Relaxed structures: Bi2IrCoO6

In Bi2IrCoO6, every Bi atom was replaced by Sc, As or Sb. Each began in the structure of Bi2IrCoO6, and the atoms and the lattice relaxed within its symmetry.

Bi2IrCoO6 (P4mm), spin-polarized, unstable to distortion according to a learned potential, relaxed in rev-vdW-DF2 (VASP):
{"group": "P4mm", "cell": {"a": 3.908, "c": 8.038}, "sites": [["Bi", "1a", 0, 0, 0.0068], ["Bi", "1a", 0, 0, 0.5475], ["Co", "1b", 0.5, 0.5, 0.8173], ["Ir", "1b", 0.5, 0.5, 0.3171], ["O", "1b", 0.5, 0.5, 0.0652], ["O", "1b", 0.5, 0.5, 0.577], ["O", "2c", 0, 0.5, 0.3663], ["O", "2c", 0, 0.5, 0.8402]]}
